Relaxed structures: Bi3Te2S

In Bi3Te2S, one S atom in 6 was replaced by O, P or I. All runs used one cell of 36 atoms, in which the atoms and the lattice relaxed.

Bi3Te2S (P-3m1), relaxed in PBE+D3(BJ):
{"group": "P-3m1", "cell": {"a": 4.323, "c": 23.063}, "sites": [["Bi", "2c", 0, 0, 0.1006], ["Bi", "2d", "1/3", "2/3", 0.4624], ["Bi", "2d", "1/3", "2/3", 0.7217], ["S", "2d", "1/3", "2/3", 0.953], ["Te", "2c", 0, 0, 0.3561], ["Te", "2d", "1/3", "2/3", 0.1904]]}

O substituting for S in Bi3Te2S (P-3m1), 1 in 6, relaxed in PBE+D3(BJ):
{"group": "P31m", "cell": {"a": 7.464, "c": 22.804}, "sites": [["Bi", "1a", 0, 0, 0.4635], ["Bi", "1a", 0, 0, 0.7285], ["Bi", "2b", "1/3", "2/3", 0.4629], ["Bi", "2b", "1/3", "2/3", 0.725], ["Bi", "3c", 0, 0.3039, 0.9069], ["Bi", "3c", 0, 0.3315, 0.0962], ["Bi", "3c", 0, 0.6642, 0.2765], ["Bi", "3c", 0, 0.6658, 0.5395], ["O", "1a", 0, 0, 0.9311], ["S", "2b", "1/3", "2/3", 0.9541], ["S", "3c", 0, 0.6792, 0.0409], ["Te", "1a", 0, 0, 0.185], ["Te", "2b", "1/3", "2/3", 0.1879], ["Te", "3c", 0, 0.3294, 0.6469], ["Te", "3c", 0, 0.3331, 0.3553], ["Te", "3c", 0, 0.6539, 0.8152]]}

P substituting for S in Bi3Te2S (P-3m1), 1 in 6, relaxed in PBE+D3(BJ):
{"group": "P31m", "cell": {"a": 7.415, "c": 23.354}, "sites": [["Bi", "1a", 0, 0, 0.4613], ["Bi", "1a", 0, 0, 0.7258], ["Bi", "2b", "1/3", "2/3", 0.4616], ["Bi", "2b", "1/3", "2/3", 0.7229], ["Bi", "3c", 0, 0.3218, 0.9026], ["Bi", "3c", 0, 0.3335, 0.0988], ["Bi", "3c", 0, 0.6668, 0.5393], ["Bi", "3c", 0, 0.6673, 0.2763], ["P", "1a", 0, 0, 0.9624], ["S", "2b", "1/3", "2/3", 0.9543], ["S", "3c", 0, 0.668, 0.0447], ["Te", "1a", 0, 0, 0.1889], ["Te", "2b", "1/3", "2/3", 0.1888], ["Te", "3c", 0, 0.333, 0.6442], ["Te", "3c", 0, 0.3331, 0.3544], ["Te", "3c", 0, 0.6676, 0.8085]]}

I substituting for S in Bi3Te2S (P-3m1), 1 in 6, relaxed in PBE+D3(BJ):
{"group": "P31m", "cell": {"a": 7.57, "c": 23.251}, "sites": [["Bi", "1a", 0, 0, 0.462], ["Bi", "1a", 0, 0, 0.7095], ["Bi", "2b", "1/3", "2/3", 0.4627], ["Bi", "2b", "1/3", "2/3", 0.718], ["Bi", "3c", 0, 0.3335, 0.1077], ["Bi", "3c", 0, 0.3673, 0.8898], ["Bi", "3c", 0, 0.6676, 0.536], ["Bi", "3c", 0, 0.6676, 0.2822], ["I", "1a", 0, 0, 0.9592], ["S", "2b", "1/3", "2/3", 0.9468], ["S", "3c", 0, 0.6591, 0.0562], ["Te", "1a", 0, 0, 0.1969], ["Te", "2b", "1/3", "2/3", 0.1954], ["Te", "3c", 0, 0.3328, 0.3582], ["Te", "3c", 0, 0.3407, 0.6406], ["Te", "3c", 0, 0.6795, 0.8048]]}
